Relaxed structures: AuAgZn6

Hydrostatic pressure was applied to AuAgZn6. The atoms and the lattice relaxed at each pressure.

AuAgZn6 (R-3m), at 2.5 GPa, relaxed in PBE (VASP):
{"group": "R-3m", "cell": {"a": 4.408, "c": 21.672}, "sites": [["Ag", "3a", 0, 0, 0], ["Au", "3b", 0, 0, 0.5], ["Zn", "6c", 0, 0, 0.1255], ["Zn", "6c", 0, 0, 0.2523], ["Zn", "6c", 0, 0, 0.3757]]}

AuAgZn6 (R-3m), at 5 GPa, relaxed in PBE (VASP):
{"group": "R-3m", "cell": {"a": 4.374, "c": 21.5}, "sites": [["Ag", "3a", 0, 0, 0], ["Au", "3b", 0, 0, 0.5], ["Zn", "6c", 0, 0, 0.1253], ["Zn", "6c", 0, 0, 0.252], ["Zn", "6c", 0, 0, 0.3755]]}

AuAgZn6 (R-3m), at 7.5 GPa, relaxed in PBE (VASP):
{"group": "R-3m", "cell": {"a": 4.344, "c": 21.347}, "sites": [["Ag", "3a", 0, 0, 0], ["Au", "3b", 0, 0, 0.5], ["Zn", "6c", 0, 0, 0.1252], ["Zn", "6c", 0, 0, 0.2518], ["Zn", "6c", 0, 0, 0.3754]]}
